Relaxed structures: Li2HfWO6

In Li2HfWO6, every O atom was replaced by S or Se. Each began in the structure of Li2HfWO6, and the atoms and the lattice relaxed within its symmetry.

Li2HfWO6 (R3), relaxed in PBE (Quantum ESPRESSO):
{"group": "R3", "cell": {"a": 5.211, "c": 13.958}, "sites": [["Hf", "3a", 0, 0, 0.9999], ["Li", "3a", 0, 0, 0.2854], ["Li", "3a", 0, 0, 0.7775], ["O", "9b", 0.0061, 0.6258, 0.2335], ["O", "9b", 0.051, 0.359, 0.0722], ["W", "3a", 0, 0, 0.4966]]}
